Relaxed structures: TaIrAu

In TaIrAu, every Au atom was replaced by Ni, Cu or Zn. Each began in the structure of TaIrAu, and the atoms and the lattice relaxed within its symmetry.

TaIrAu (Imm2), relaxed in PBEsol:
{"group": "Imm2", "cell": {"a": 2.916, "b": 3.833, "c": 8.554}, "sites": [["Au", "2a", 0, 0, 0.3249], ["Ir", "2a", 0, 0, 0.6515], ["Ta", "2a", 0, 0, 0.9985]]}

TaIrAu (Imm2), relaxed in HSE06:
{"group": "Imm2", "cell": {"a": 2.95, "b": 3.804, "c": 8.622}, "sites": [["Au", "2a", 0, 0, 0.325], ["Ir", "2a", 0, 0, 0.6494], ["Ta", "2a", 0, 0, 0.0004]]}

TaIrNi (Imm2), relaxed in PBEsol:
{"group": "Imm2", "cell": {"a": 2.91, "b": 3.547, "c": 8.167}, "sites": [["Ir", "2a", 0, 0, 0.6592], ["Ni", "2a", 0, 0, 0.3257], ["Ta", "2a", 0, 0, 0.9899]]}

TaIrNi (Imm2), relaxed in HSE06:
{"group": "Imm2", "cell": {"a": 3.021, "b": 3.418, "c": 8.237}, "sites": [["Ir", "2a", 0, 0, 0.6565], ["Ni", "2a", 0, 0, 0.3299], ["Ta", "2a", 0, 0, 0.9884]]}

TaIrCu (Imm2), relaxed in PBEsol:
{"group": "Imm2", "cell": {"a": 2.833, "b": 3.733, "c": 8.139}, "sites": [["Cu", "2a", 0, 0, 0.3222], ["Ir", "2a", 0, 0, 0.6606], ["Ta", "2a", 0, 0, 0.9921]]}

TaIrCu (Imm2), relaxed in HSE06:
{"group": "Imm2", "cell": {"a": 2.846, "b": 3.752, "c": 8.167}, "sites": [["Cu", "2a", 0, 0, 0.3218], ["Ir", "2a", 0, 0, 0.66], ["Ta", "2a", 0, 0, 0.9931]]}

TaIrZn (Imm2), relaxed in PBEsol:
{"group": "Imm2", "cell": {"a": 2.832, "b": 3.876, "c": 8.144}, "sites": [["Ir", "2a", 0, 0, 0.6612], ["Ta", "2a", 0, 0, 0.9921], ["Zn", "2a", 0, 0, 0.3216]]}

TaIrZn (Imm2), relaxed in HSE06:
{"group": "Imm2", "cell": {"a": 2.842, "b": 3.921, "c": 8.147}, "sites": [["Ir", "2a", 0, 0, 0.6612], ["Ta", "2a", 0, 0, 0.9923], ["Zn", "2a", 0, 0, 0.3213]]}

TaIrZn (Imm2), held on the lattice of TaIrAu, relaxed in r2SCAN:
{"group": "Imm2", "cell": {"a": 2.951, "b": 3.82, "c": 8.626}, "sites": [["Ir", "2a", 0, 0, 0.6604], ["Ta", "2a", 0, 0, 0.995], ["Zn", "2a", 0, 0, 0.3194]]}

TaIrZn (Imm2), held on the lattice of TaIrAu, relaxed in PBEsol:
{"group": "Imm2", "cell": {"a": 2.916, "b": 3.833, "c": 8.554}, "sites": [["Ir", "2a", 0, 0, 0.6601], ["Ta", "2a", 0, 0, 0.9949], ["Zn", "2a", 0, 0, 0.3198]]}

TaIrZn (Imm2), held on the lattice of TaIrAu, relaxed in HSE06:
{"group": "Imm2", "cell": {"a": 2.95, "b": 3.804, "c": 8.621}, "sites": [["Ir", "2a", 0, 0, 0.6594], ["Ta", "2a", 0, 0, 0.996], ["Zn", "2a", 0, 0, 0.3194]]}
